Relaxed structures: Y10In3Te3

In Y10In3Te3, one Te atom in 6 was replaced by S, Se or Br. All runs used one cell of 32 atoms, in which the atoms and the lattice relaxed.

Y10In3Te3 (P-62m), relaxed in r2SCAN+rVV10:
{"group": "P-62m", "cell": {"a": 8.96, "c": 6.421}, "sites": [["In", "3f", 0, 0.3919, 0], ["Te", "3g", 0, 0.6117, 0.5], ["Y", "3f", 0, 0.76, 0], ["Y", "3g", 0, 0.2441, 0.5], ["Y", "4h", "1/3", "2/3", 0.2488]]}

Y10In3Te3 (P-62m), relaxed in HSE06:
{"group": "P-62m", "cell": {"a": 8.97, "c": 6.465}, "sites": [["In", "3f", 0, 0.3927, 0], ["Te", "3g", 0, 0.6114, 0.5], ["Y", "3f", 0, 0.7607, 0], ["Y", "3g", 0, 0.2436, 0.5], ["Y", "4h", "1/3", "2/3", 0.2488]]}

Y10In3Te3 (P-62m), relaxed in HSEsol:
{"group": "P-62m", "cell": {"a": 8.889, "c": 6.385}, "sites": [["In", "3f", 0, 0.3928, 0], ["Te", "3g", 0, 0.6111, 0.5], ["Y", "3f", 0, 0.7605, 0], ["Y", "3g", 0, 0.2439, 0.5], ["Y", "4h", "1/3", "2/3", 0.2495]]}

S substituting for Te in Y10In3Te3 (P-62m), 1 in 6, relaxed in r2SCAN:
{"group": "Amm2", "cell": {"a": 12.869, "b": 15.473, "c": 8.956}, "sites": [["In", "4c", 0.2544, 0, 0.6096], ["In", "8f", 0.2456, 0.1969, 0.1957], ["S", "2a", 0, 0, 0.3643], ["Te", "2b", 0.5, 0, 0.39], ["Te", "4d", 0, 0.1953, 0.8092], ["Te", "4e", 0.5, 0.194, 0.8054], ["Y", "2a", 0, 0, 0.7638], ["Y", "2b", 0.5, 0, 0.7554], ["Y", "4c", 0.2524, 0, 0.2394], ["Y", "4d", 0, 0.1194, 0.129], ["Y", "4e", 0.5, 0.1218, 0.1221], ["Y", "8f", 0.1227, 0.1562, 0.4974], ["Y", "8f", 0.2479, 0.1206, 0.8812], ["Y", "8f", 0.3726, 0.1694, 0.5001]]}

S substituting for Te in Y10In3Te3 (P-62m), 1 in 6, relaxed in PBEsol:
{"group": "Amm2", "cell": {"a": 12.614, "b": 15.288, "c": 8.856}, "sites": [["In", "4c", 0.2553, 0, 0.6092], ["In", "8f", 0.2453, 0.1978, 0.1962], ["S", "2a", 0, 0, 0.3657], ["Te", "2b", 0.5, 0, 0.3913], ["Te", "4d", 0, 0.196, 0.8085], ["Te", "4e", 0.5, 0.1946, 0.8045], ["Y", "2a", 0, 0, 0.7636], ["Y", "2b", 0.5, 0, 0.756], ["Y", "4c", 0.2509, 0, 0.2396], ["Y", "4d", 0, 0.1193, 0.1285], ["Y", "4e", 0.5, 0.1215, 0.1217], ["Y", "8f", 0.1217, 0.1551, 0.497], ["Y", "8f", 0.2483, 0.1202, 0.8819], ["Y", "8f", 0.3732, 0.1694, 0.4998]]}

S substituting for Te in Y10In3Te3 (P-62m), 1 in 6, relaxed in r2SCAN+rVV10:
{"group": "Amm2", "cell": {"a": 12.794, "b": 15.414, "c": 8.923}, "sites": [["In", "4c", 0.2455, 0, 0.6094], ["In", "8f", 0.2544, 0.1971, 0.1958], ["S", "2b", 0.5, 0, 0.3655], ["Te", "2a", 0, 0, 0.3905], ["Te", "4d", 0, 0.1942, 0.8052], ["Te", "4e", 0.5, 0.1955, 0.8088], ["Y", "2a", 0, 0, 0.7555], ["Y", "2b", 0.5, 0, 0.7631], ["Y", "4c", 0.2478, 0, 0.2396], ["Y", "4d", 0, 0.1217, 0.1221], ["Y", "4e", 0.5, 0.1194, 0.1287], ["Y", "8f", 0.1272, 0.1694, 0.5], ["Y", "8f", 0.2521, 0.1205, 0.8814], ["Y", "8f", 0.3776, 0.1561, 0.4973]]}

S substituting for Te in Y10In3Te3 (P-62m), 1 in 6, relaxed in HSE06:
{"group": "Amm2", "cell": {"a": 12.882, "b": 15.436, "c": 8.933}, "sites": [["In", "4c", 0.2556, 0, 0.6082], ["In", "8f", 0.2454, 0.1974, 0.1963], ["S", "2a", 0, 0, 0.3652], ["Te", "2b", 0.5, 0, 0.3909], ["Te", "4d", 0, 0.1958, 0.8083], ["Te", "4e", 0.5, 0.1942, 0.8051], ["Y", "2a", 0, 0, 0.7646], ["Y", "2b", 0.5, 0, 0.7558], ["Y", "4c", 0.2533, 0, 0.2386], ["Y", "4d", 0, 0.1193, 0.1288], ["Y", "4e", 0.5, 0.1214, 0.1219], ["Y", "8f", 0.1228, 0.1558, 0.4974], ["Y", "8f", 0.2475, 0.1201, 0.8816], ["Y", "8f", 0.3729, 0.1701, 0.5001]]}

Se substituting for Te in Y10In3Te3 (P-62m), 1 in 6, relaxed in r2SCAN:
{"group": "Amm2", "cell": {"a": 12.891, "b": 15.514, "c": 8.963}, "sites": [["In", "4c", 0.2529, 0, 0.609], ["In", "8f", 0.2472, 0.1964, 0.1956], ["Se", "2a", 0, 0, 0.3761], ["Te", "2b", 0.5, 0, 0.3893], ["Te", "4d", 0, 0.1947, 0.808], ["Te", "4e", 0.5, 0.1939, 0.8057], ["Y", "2a", 0, 0, 0.7582], ["Y", "2b", 0.5, 0, 0.7557], ["Y", "4c", 0.252, 0, 0.2399], ["Y", "4d", 0, 0.1205, 0.1262], ["Y", "4e", 0.5, 0.1219, 0.1223], ["Y", "8f", 0.124, 0.1603, 0.4983], ["Y", "8f", 0.2484, 0.1203, 0.8807], ["Y", "8f", 0.3733, 0.1685, 0.5]]}

Se substituting for Te in Y10In3Te3 (P-62m), 1 in 6, relaxed in PBEsol:
{"group": "Amm2", "cell": {"a": 12.633, "b": 15.335, "c": 8.865}, "sites": [["In", "4c", 0.2467, 0, 0.6083], ["In", "8f", 0.2529, 0.1972, 0.1962], ["Se", "2b", 0.5, 0, 0.3774], ["Te", "2a", 0, 0, 0.3904], ["Te", "4d", 0, 0.1945, 0.8049], ["Te", "4e", 0.5, 0.1953, 0.8074], ["Y", "2a", 0, 0, 0.7561], ["Y", "2b", 0.5, 0, 0.7578], ["Y", "4c", 0.2491, 0, 0.2398], ["Y", "4d", 0, 0.1216, 0.1218], ["Y", "4e", 0.5, 0.1203, 0.1258], ["Y", "8f", 0.126, 0.1683, 0.4998], ["Y", "8f", 0.2513, 0.1199, 0.8813], ["Y", "8f", 0.3768, 0.1599, 0.4983]]}

Se substituting for Te in Y10In3Te3 (P-62m), 1 in 6, relaxed in r2SCAN+rVV10:
{"group": "Amm2", "cell": {"a": 12.814, "b": 15.456, "c": 8.93}, "sites": [["In", "4c", 0.247, 0, 0.6088], ["In", "8f", 0.2529, 0.1966, 0.1958], ["Se", "2b", 0.5, 0, 0.3769], ["Te", "2a", 0, 0, 0.3898], ["Te", "4d", 0, 0.1941, 0.8055], ["Te", "4e", 0.5, 0.1949, 0.8078], ["Y", "2a", 0, 0, 0.7558], ["Y", "2b", 0.5, 0, 0.7577], ["Y", "4c", 0.2482, 0, 0.2399], ["Y", "4d", 0, 0.1219, 0.1222], ["Y", "4e", 0.5, 0.1205, 0.1261], ["Y", "8f", 0.1266, 0.1685, 0.5], ["Y", "8f", 0.2516, 0.1202, 0.8808], ["Y", "8f", 0.3762, 0.1603, 0.4983]]}

Se substituting for Te in Y10In3Te3 (P-62m), 1 in 6, relaxed in HSE06:
{"group": "Amm2", "cell": {"a": 12.904, "b": 15.476, "c": 8.941}, "sites": [["In", "4c", 0.2537, 0, 0.6078], ["In", "8f", 0.247, 0.197, 0.1962], ["Se", "2a", 0, 0, 0.3773], ["Te", "2b", 0.5, 0, 0.3901], ["Te", "4d", 0, 0.1951, 0.8073], ["Te", "4e", 0.5, 0.1942, 0.8053], ["Y", "2a", 0, 0, 0.759], ["Y", "2b", 0.5, 0, 0.7562], ["Y", "4c", 0.2526, 0, 0.2391], ["Y", "4d", 0, 0.1204, 0.126], ["Y", "4e", 0.5, 0.1216, 0.122], ["Y", "8f", 0.124, 0.16, 0.4983], ["Y", "8f", 0.2481, 0.1199, 0.8811], ["Y", "8f", 0.3736, 0.1689, 0.5]]}

Br substituting for Te in Y10In3Te3 (P-62m), 1 in 6, relaxed in r2SCAN:
{"group": "Amm2", "cell": {"a": 12.858, "b": 15.642, "c": 8.98}, "sites": [["Br", "2b", 0.5, 0, 0.3643], ["In", "4c", 0.2513, 0, 0.6076], ["In", "8f", 0.2518, 0.1952, 0.1958], ["Te", "2a", 0, 0, 0.3893], ["Te", "4d", 0, 0.1931, 0.8069], ["Te", "4e", 0.5, 0.1941, 0.8078], ["Y", "2a", 0, 0, 0.7561], ["Y", "2b", 0.5, 0, 0.7683], ["Y", "4c", 0.2409, 0, 0.2387], ["Y", "4d", 0, 0.1228, 0.1241], ["Y", "4e", 0.5, 0.1241, 0.1243], ["Y", "8f", 0.1268, 0.1678, 0.5002], ["Y", "8f", 0.2508, 0.1204, 0.8798], ["Y", "8f", 0.3743, 0.1657, 0.5001]]}

Br substituting for Te in Y10In3Te3 (P-62m), 1 in 6, relaxed in PBEsol:
{"group": "Amm2", "cell": {"a": 12.597, "b": 15.43, "c": 8.883}, "sites": [["Br", "2b", 0.5, 0, 0.3673], ["In", "4c", 0.2498, 0, 0.6072], ["In", "8f", 0.2524, 0.1962, 0.1963], ["Te", "2a", 0, 0, 0.3904], ["Te", "4d", 0, 0.1939, 0.8059], ["Te", "4e", 0.5, 0.195, 0.8073], ["Y", "2a", 0, 0, 0.7562], ["Y", "2b", 0.5, 0, 0.7666], ["Y", "4c", 0.243, 0, 0.2384], ["Y", "4d", 0, 0.1223, 0.1233], ["Y", "4e", 0.5, 0.1235, 0.1236], ["Y", "8f", 0.1262, 0.168, 0.5002], ["Y", "8f", 0.251, 0.1202, 0.8806], ["Y", "8f", 0.3754, 0.1638, 0.4999]]}

Br substituting for Te in Y10In3Te3 (P-62m), 1 in 6, relaxed in r2SCAN+rVV10:
{"group": "Amm2", "cell": {"a": 12.782, "b": 15.573, "c": 8.948}, "sites": [["Br", "2b", 0.5, 0, 0.3661], ["In", "4c", 0.2507, 0, 0.6076], ["In", "8f", 0.2521, 0.1955, 0.1959], ["Te", "2a", 0, 0, 0.3896], ["Te", "4d", 0, 0.1934, 0.8065], ["Te", "4e", 0.5, 0.1944, 0.8076], ["Y", "2a", 0, 0, 0.7561], ["Y", "2b", 0.5, 0, 0.7667], ["Y", "4c", 0.2417, 0, 0.239], ["Y", "4d", 0, 0.1227, 0.1238], ["Y", "4e", 0.5, 0.1238, 0.1242], ["Y", "8f", 0.1266, 0.168, 0.5001], ["Y", "8f", 0.2508, 0.1204, 0.8801], ["Y", "8f", 0.3747, 0.165, 0.4999]]}

Br substituting for Te in Y10In3Te3 (P-62m), 1 in 6, relaxed in HSE06:
{"group": "Amm2", "cell": {"a": 12.877, "b": 15.616, "c": 8.956}, "sites": [["Br", "2b", 0.5, 0, 0.3641], ["In", "4c", 0.2505, 0, 0.6065], ["In", "8f", 0.2518, 0.1958, 0.1963], ["Te", "2a", 0, 0, 0.3899], ["Te", "4d", 0, 0.1934, 0.8065], ["Te", "4e", 0.5, 0.1947, 0.8072], ["Y", "2a", 0, 0, 0.7565], ["Y", "2b", 0.5, 0, 0.7686], ["Y", "4c", 0.2406, 0, 0.2385], ["Y", "4d", 0, 0.1225, 0.1239], ["Y", "4e", 0.5, 0.1241, 0.1245], ["Y", "8f", 0.1265, 0.1683, 0.5], ["Y", "8f", 0.2507, 0.1199, 0.8803], ["Y", "8f", 0.3745, 0.1658, 0.5]]}

Br substituting for Te in Y10In3Te3 (P-62m), 1 in 6, relaxed in HSEsol:
{"group": "Amm2", "cell": {"a": 12.715, "b": 15.453, "c": 8.874}, "sites": [["Br", "2b", 0.5, 0, 0.3659], ["In", "4c", 0.2497, 0, 0.6066], ["In", "8f", 0.2523, 0.196, 0.1964], ["Te", "2a", 0, 0, 0.3904], ["Te", "4d", 0, 0.1936, 0.8064], ["Te", "4e", 0.5, 0.1951, 0.8071], ["Y", "2a", 0, 0, 0.7562], ["Y", "2b", 0.5, 0, 0.7677], ["Y", "4c", 0.2413, 0, 0.2384], ["Y", "4d", 0, 0.1224, 0.1239], ["Y", "4e", 0.5, 0.1238, 0.1242], ["Y", "8f", 0.1263, 0.1686, 0.5001], ["Y", "8f", 0.2509, 0.1201, 0.8803], ["Y", "8f", 0.3751, 0.1645, 0.4999]]}
